Relaxed structures: Au2GeO3

In Au2GeO3, a fraction x of the Ge atoms was replaced by Si. Every composition used one cell of 12 atoms with 2 of these sites, and the atoms and the lattice relaxed.

Au2GeO3 (Cc), relaxed in LDA (SIESTA) (doubtful: it relaxed to a cell whose proportions differ from the given one's by over 8%):
{"group": "Cc", "cell": {"a": 6.984, "b": 10.002, "c": 5.395, "beta": 115.31}, "sites": [["Au", "4a", 0.1155, 0.0668, 0.9376], ["Au", "4a", 0.3664, 0.3095, 0.8492], ["Ge", "4a", 0.041, 0.4081, 0.0578], ["O", "4a", 0.3089, 0.4267, 0.1214], ["O", "4a", 0.4037, 0.239, 0.5268], ["O", "4a", 0.4382, 0.0414, 0.1951]]}

Au4SiGeO6 (P1), relaxed in PBEsol (VASP) (doubtful: two programs disagree under PBEsol):
12
Lattice="3.4332 -5.4898 0.0678 3.2735 5.4016 -0.1022 -2.0285 -0.0418 4.7815" pbc="T T T"
Au 5.846 0.63 0.287
Au 3.831 3.209 0.697
O 3.062 -0.365 1.441
O 0.654 0.961 1.729
Si 2.21 0.875 2.202
O 3.051 2.222 2.226
Au 4.77 -0.766 2.639
Au 3.035 -3.365 3.127
O 2.117 0.316 3.798
O -0.581 -1.057 4.162
Ge 1.133 -1.043 4.516
O 2.05 -2.481 4.62

Au2SiO3 (Cc), relaxed in PBEsol (VASP) (doubtful: two programs disagree under PBEsol):
{"group": "Cc", "cell": {"a": 6.49, "b": 11.116, "c": 5.035, "beta": 111.44}, "sites": [["Au", "4a", 0.1373, 0.2061, 0.6563], ["Au", "4a", 0.3858, 0.4337, 0.5555], ["O", "4a", 0.0413, 0.4704, 0.2999], ["O", "4a", 0.103, 0.2984, 0.9749], ["O", "4a", 0.1957, 0.0973, 0.3604], ["Si", "4a", 0.4631, 0.0836, 0.4651]]}

Au2SiO3 (Cc), relaxed in LDA (SIESTA) (doubtful: it relaxed to a cell whose proportions differ from the given one's by over 8%):
{"group": "Cc", "cell": {"a": 6.527, "b": 10.304, "c": 5.076, "beta": 111.34}, "sites": [["Au", "4a", 0.1307, 0.1979, 0.6537], ["Au", "4a", 0.3861, 0.43, 0.5461], ["O", "4a", 0.0453, 0.469, 0.2986], ["O", "4a", 0.1017, 0.2854, 0.988], ["O", "4a", 0.199, 0.0865, 0.3601], ["Si", "4a", 0.4634, 0.0859, 0.4656]]}
